Relaxed structures: PdAu2In3

In PdAu2In3, one Pd atom in 6 was replaced by Ag or Pt. All runs used one cell of 36 atoms, in which the atoms and the lattice relaxed.

PdAu2In3 (Cmmm), relaxed in PBEsol (VASP):
{"group": "Cmmm", "cell": {"a": 9.492, "b": 14.539, "c": 3.659}, "sites": [["Au", "2a", 0, 0, 0], ["Au", "2b", 0, 0.5, 0], ["Au", "4f", 0.25, 0.25, 0.5], ["In", "4j", 0, 0.3478, 0.5], ["In", "8p", 0.228, 0.1085, 0], ["Pd", "4j", 0, 0.1483, 0.5]]}

Ag substituting for Pd in PdAu2In3 (Cmmm), 1 in 6, relaxed in PBEsol (VASP):
{"group": "Amm2", "cell": {"a": 11.181, "b": 9.455, "c": 14.468}, "sites": [["Ag", "2b", 0.5, 0, 0.1339], ["Au", "2a", 0, 0, 0.5006], ["Au", "2a", 0, 0, 0.9999], ["Au", "4c", 0.3066, 0, 0.0011], ["Au", "4c", 0.3336, 0, 0.5028], ["Au", "4e", 0.5, 0.243, 0.2461], ["Au", "8f", 0.1684, 0.2479, 0.2514], ["In", "2b", 0.5, 0, 0.3549], ["In", "2b", 0.5, 0, 0.6561], ["In", "4c", 0.1639, 0, 0.6524], ["In", "4c", 0.17, 0, 0.3525], ["In", "4d", 0, 0.2302, 0.1106], ["In", "4d", 0, 0.2321, 0.8911], ["In", "8f", 0.328, 0.2339, 0.1067], ["In", "8f", 0.3368, 0.2224, 0.888], ["Pd", "2b", 0.5, 0, 0.8569], ["Pd", "4c", 0.1543, 0, 0.8485], ["Pd", "4c", 0.1543, 0, 0.1518]]}

Pt substituting for Pd in PdAu2In3 (Cmmm), 1 in 6, relaxed in PBEsol (VASP):
{"group": "Amm2", "cell": {"a": 10.995, "b": 9.49, "c": 14.53}, "sites": [["Au", "2a", 0, 0, 0.5003], ["Au", "2a", 0, 0, 0.9995], ["Au", "4c", 0.3327, 0, 0.4999], ["Au", "4c", 0.3414, 0, 0.9998], ["Au", "4e", 0.5, 0.2498, 0.7503], ["Au", "8f", 0.1657, 0.2499, 0.2499], ["In", "2b", 0.5, 0, 0.3486], ["In", "2b", 0.5, 0, 0.651], ["In", "4c", 0.1662, 0, 0.3476], ["In", "4c", 0.1668, 0, 0.6527], ["In", "4d", 0, 0.2274, 0.8913], ["In", "4d", 0, 0.2281, 0.1079], ["In", "8f", 0.3323, 0.2272, 0.1091], ["In", "8f", 0.3325, 0.2283, 0.8914], ["Pd", "2b", 0.5, 0, 0.8483], ["Pd", "4c", 0.167, 0, 0.1471], ["Pd", "4c", 0.1706, 0, 0.8532], ["Pt", "2b", 0.5, 0, 0.1513]]}
